Monoclinic HfSi2Ge3N8 from first principles

This crystal was derived from Si3N4 (Fd-3m) by replacing 50% of the Si by Zr in an ordered pattern, then replacing Zr by Ge, then replacing 33.3% of the Si by Hf in an ordered pattern.

Method
We optimised the atoms and lattice with plane-wave r2SCAN in our DFT code, keeping the symmetry. We then ran the hybrid HSE06 (VASP) on the result. For comparison we relaxed it with PBEsol (our DFT code).

Computing times, on virtual CPUs of a shared AMD EPYC server
Method | k-points | One run
r2SCAN (our DFT code) | 6×6×6 | 86 s on 1 CPU
r2SCAN (VASP) | 6×6×6 | not given
PBEsol (our DFT code) | 6×6×6 | 60 s on 1 CPU
TM (VASP) | 6×6×6 | not given
r2SCAN+D3(BJ)-ATM (our DFT code) | 6×6×6 | 2.5 min on 2 CPUs
HSE06 (VASP) | 3×3×3 | not given
HSE12s+SOC (our DFT code) | 3×3×3 | 5.1 min on 2 CPUs
One run is the wall time to compute the 14-atom cell from scratch, at fixed geometry with those k-points, plus any analysis of its bands, orbitals and charges, which differs between methods.

Structure
The crystal is monoclinic (C2/m). Its primitive cell in fractional coordinates:
a, b, c = 5.846, 5.794, 5.794 Å; α, β, γ = 60.19°, 60.35°, 60.35°
N 0.9072 0.8703 0.8703
N 0.3428 0.3797 0.3797
N 0.9068 0.369 0.369
N 0.3432 0.881 0.881
N 0.9057 0.861 0.3517
N 0.3443 0.389 0.8983
N 0.3443 0.8983 0.389
N 0.9057 0.3517 0.861
Ge 0.7666 0.7425 0.7425
Ge 0.4834 0.5075 0.5075
Ge 0.125 0.125 0.125
Hf 0.625 0.125 0.125
Si 0.125 0.125 0.625
Si 0.125 0.625 0.125

Properties
Property | Method and value
Band gap (eV) | r2SCAN gives 1.52, HSE06 gives 2.41, PBEsol gives 0.95
Formation energy (eV/atom) | r2SCAN gives −0.561, PBEsol gives −0.576
Volume per atom (Å³) | r2SCAN gives 9.98, PBEsol gives 9.99
Bulk modulus (GPa) | PBEsol gives 232

In r2SCAN the gap is direct; the valence edge is mainly N p; the conduction edge is mainly Ge s and Hf d. In VASP, r2SCAN gives a formation energy of −0.624 eV/atom.

Stability
At 0 K, PBEsol finds no imaginary vibration at the zone centre. Its r2SCAN energy of mixing from Si3Ge3N8 and Hf3Ge3N8 in the R-3m structure is +116 meV/atom.